Relaxed structures: CdGd3O

A uniaxial stress strained CdGd3O along [0001]. Positive strain is tensile. Indices refer to the conventional cell of the ordered crystal (R-3m). On the cubic axes of the simpler crystal in which Cd and Gd aren't told apart, [0001] is of the type <111>. The atoms and the rest of the lattice relaxed, so that the only stress is the imposed one.

CdGd3O (R-3m), -1% uniaxial strain along [0001], spin-polarized, relaxed in PBEsol:
{"group": "R-3m", "cell": {"a": 6.755, "c": 8.216}, "sites": [["Cd", "3a", 0, 0, 0], ["Gd", "9e", 0, 0.5, 0], ["O", "3b", 0, 0, 0.5]]}

CdGd3O (R-3m), -1% uniaxial strain along [0001], spin-polarized, relaxed in r2SCAN:
{"group": "R-3m", "cell": {"a": 6.826, "c": 8.373}, "sites": [["Cd", "3a", 0, 0, 0], ["Gd", "9e", 0, 0.5, 0], ["O", "3b", 0, 0, 0.5]]}

CdGd3O (R-3m), -2% uniaxial strain along [0001], spin-polarized, relaxed in PBEsol:
{"group": "R-3m", "cell": {"a": 6.774, "c": 8.133}, "sites": [["Cd", "3a", 0, 0, 0], ["Gd", "9e", 0, 0.5, 0], ["O", "3b", 0, 0, 0.5]]}

CdGd3O (R-3m), -3% uniaxial strain along [0001], spin-polarized, relaxed in PBEsol:
{"group": "R-3m", "cell": {"a": 6.793, "c": 8.05}, "sites": [["Cd", "3a", 0, 0, 0], ["Gd", "9e", 0, 0.5, 0], ["O", "3b", 0, 0, 0.5]]}

CdGd3O (R-3m), -3% uniaxial strain along [0001], spin-polarized, relaxed in r2SCAN:
{"group": "R-3m", "cell": {"a": 6.862, "c": 8.204}, "sites": [["Cd", "3a", 0, 0, 0], ["Gd", "9e", 0, 0.5, 0], ["O", "3b", 0, 0, 0.5]]}

CdGd3O (R-3m), -3% uniaxial strain along [0001], other dimensions held, spin-polarized, relaxed in PBEsol:
{"group": "R-3m", "cell": {"a": 6.737, "c": 8.05}, "sites": [["Cd", "3a", 0, 0, 0], ["Gd", "9e", 0, 0.5, 0], ["O", "3b", 0, 0, 0.5]]}

CdGd3O (R-3m), -3% uniaxial strain along [0001], other dimensions held, spin-polarized, relaxed in r2SCAN:
{"group": "R-3m", "cell": {"a": 6.808, "c": 8.204}, "sites": [["Cd", "3a", 0, 0, 0], ["Gd", "9e", 0, 0.5, 0], ["O", "3b", 0, 0, 0.5]]}
